Zn6CTeCl6 (P4/mmm)

This crystal was modelled from Ca6CTeCl6 (P4/mmm; itself made from Ca3AsCl3 by substitution) by replacing Ca by Zn.

The geometry is from r2SCAN (VASP, 520 eV cutoff) under symmetry constraints. Values from PBEsol (GPAW) and the machine-learned potential PET-OMat-S follow a separate relaxation.

Computing times, on virtual CPUs of a shared AMD EPYC server
Method | k-points | One run
r2SCAN (VASP) | 6×6×3 | not given
PBEsol (GPAW) | 6×6×3 | 6 min on 4 CPUs
HSE06 (VASP) | 3×3×2 | not given
HSE12s (VASP) | 3×3×2 | not given
PET-OMat-S | n/a | under 1 s on 1 CPU
One run is the wall time to compute the 14-atom cell from scratch, at fixed geometry with those k-points, plus any analysis of its bands, orbitals and charges, which differs between methods.

A machine-learned potential finds that this structure, once disturbed, distorts and gains at least 267 meV per atom. The formation energy's elemental references include diamond-cubic C. Optical values are for the mean permittivity over polarisations, from direct transitions, broadened by 0.1 eV or more, and lack excitons, local fields and phonons. They have a k-mesh of their own (8×8×4), which can leave them a few per cent off. Free electrons have Gaussian fillings of 0.2 eV here, and an assumed damping of 0.1 eV. In tests on known metals, the reflectance of orange or red light was typically 5 points off, but up to 30 in coloured ones such as copper and gold. In tests on known crystals, the index and extinction at 193 nm were typically 0.1 off, and at times 0.6.

Formation energy (eV/atom): r2SCAN gives −0.509, PBEsol gives −0.379, PET-OMat-S gives −0.462
Volume per atom (Å³): r2SCAN gives 19.32, PBEsol gives 18.68, PET-OMat-S gives 20.02
Reflectance at 589 nm (%): r2SCAN gives 19.1, PBEsol gives 21.3
Refractive index at 589 nm: r2SCAN gives 2.42, PBEsol gives 2.55
Extinction coefficient at 193 nm: r2SCAN gives 1.33, PBEsol gives 1.58

It has no band gap in r2SCAN, and the states at the Fermi level are mainly C p, Cl p and Zn s.

At 0 K, PET-OMat-S finds it unstable, with imaginary vibration at the zone centre (down to 250i cm⁻¹).

The crystal is tetragonal (P4/mmm). Its primitive cell in extended XYZ format, in Å:
14
Lattice="5.1073 0 0 0 5.1073 0 0 0 10.372" pbc="T T T"
C 0 0 5.186
Cl 0 2.554 2.569
Cl 2.554 0 2.569
Cl 2.554 2.554 0
Cl 0 2.554 7.803
Cl 2.554 0 7.803
Cl 2.554 2.554 5.186
Zn 0 0 3.236
Zn 2.554 0 0
Zn 0 2.554 0
Zn 0 0 7.136
Zn 2.554 0 5.186
Zn 0 2.554 5.186
Te 0 0 0